Relaxed structures: MgHgCl4

In MgHgCl4, every Cl atom was replaced by Br or I. Each began in the structure of MgHgCl4, and the atoms and the lattice relaxed within its symmetry.

MgHgCl4 (P-4m2), unstable to distortion according to a learned potential, relaxed in PBE+D3(BJ) (GPAW) (doubtful):
{"group": "P-4m2", "cell": {"a": 4.078, "c": 9.588}, "sites": [["Cl", "2g", 0, 0.5, 0.3435], ["Cl", "2g", 0, 0.5, 0.874], ["Hg", "1d", 0, 0, 0.5], ["Mg", "1b", 0.5, 0.5, 0]]}

MgHgCl4 (P-4m2), unstable to distortion according to a learned potential, relaxed in PBE+D3 (SIESTA):
{"group": "P-4m2", "cell": {"a": 4.126, "c": 9.538}, "sites": [["Cl", "2g", 0, 0.5, 0.3417], ["Cl", "2g", 0, 0.5, 0.8711], ["Hg", "1d", 0, 0, 0.5], ["Mg", "1b", 0.5, 0.5, 0]]}

MgHgBr4 (P-4m2), unstable to distortion according to a learned potential, relaxed in PBE+D3 (SIESTA):
{"group": "P-4m2", "cell": {"a": 4.083, "c": 11.821}, "sites": [["Br", "2g", 0, 0.5, 0.3529], ["Br", "2g", 0, 0.5, 0.8711], ["Hg", "1d", 0, 0, 0.5], ["Mg", "1b", 0.5, 0.5, 0]]}

MgHgI4 (P-4m2), relaxed in PBE+D3 (SIESTA):
{"group": "P-4m2", "cell": {"a": 4.37, "c": 13.03}, "sites": [["Hg", "1d", 0, 0, 0.5], ["I", "2g", 0, 0.5, 0.3584], ["I", "2g", 0, 0.5, 0.8682], ["Mg", "1b", 0.5, 0.5, 0]]}

MgHgBr4 (P-4m2), held on the lattice of MgHgCl4, relaxed in PBE+D3(BJ) (GPAW) (doubtful):
{"group": "P-4m2", "cell": {"a": 4.07, "c": 9.645}, "sites": [["Br", "2g", 0, 0.5, 0.3316], ["Br", "2g", 0, 0.5, 0.8578], ["Hg", "1d", 0, 0, 0.5], ["Mg", "1b", 0.5, 0.5, 0]]}

MgHgBr4 (P-4m2), held on the lattice of MgHgCl4, relaxed in PBE+D3 (SIESTA):
{"group": "P-4m2", "cell": {"a": 4.112, "c": 9.631}, "sites": [["Br", "2g", 0, 0.5, 0.3314], ["Br", "2g", 0, 0.5, 0.8563], ["Hg", "1d", 0, 0, 0.5], ["Mg", "1b", 0.5, 0.5, 0]]}
